Crystal record: Zr2GeSi3O12 (P2)

This crystal was modelled from SnSiO4 (P2; itself made from SiO2 by substitution) by replacing Sn by Ge, then replacing 66.7% of the Ge by Zr in an ordered pattern.

How was it computed?
We optimised the atoms and lattice with plane-wave r2SCAN, keeping the symmetry. We then ran the hybrid B3LYP on the result. For comparison we relaxed it with PBEsol.

Computing times, on virtual CPUs of a shared Intel Xeon (Granite Rapids) server
Method | k-points | One run
r2SCAN | 4×4×2 | 4 min on 1 CPU
PBEsol | 4×4×2 | 1.9 min on 1 CPU
B3LYP | 2×2×1 | 1.9 min on 1 CPU
One run is the wall time to compute the 18-atom cell from scratch, at fixed geometry with those k-points, plus any analysis of its bands, orbitals and charges, which differs between methods.

The cell's proportions changed by 23% as it relaxed.

What does the calculation predict?
Method | Band gap (eV) | Formation energy (eV/atom) | Volume per atom (Å³) | Mean static permittivity
r2SCAN | 5.00 | −2.960 | 14.92 | 6.1
B3LYP | 6.42 | n/a | n/a | n/a
PBEsol | 4.27 | −2.790 | 15.04 | 6.3

In r2SCAN the gap is direct; the valence edge is mainly O p.

What is known of its stability?
At 0 K, r2SCAN finds no imaginary vibration at the zone centre, though the machine-learned potential MACE-MPA-0+D3(BJ) finds almost no stiffness against one strain.

Where are the atoms?
The crystal is monoclinic (P2). Its primitive cell in POSCAR format:
Zr2GeSi3O12
1.0
5.5748 0 -0.4575
0 5.5897 0
-0.7096 0 8.678
O Si Zr Ge
12 3 2 1
Direct
0.0253 0.8219 0.6671
0.7359 0.1665 0.5048
0.4372 0.9953 0.8123
0.8765 0.3206 0.8547
0.4218 0.5525 0.7046
0.2056 0.6537 0.9454
0.1235 0.3206 0.1453
0.7944 0.6537 0.0546
0.5782 0.5525 0.2954
0.9747 0.8219 0.3329
0.5628 0.9953 0.1877
0.2641 0.1665 0.4952
0.277 0.7545 0.7855
0 0.4822 0
0.723 0.7545 0.2145
0.5859 0.2449 0.7039
0.4141 0.2449 0.2961
0 0.9981 0.5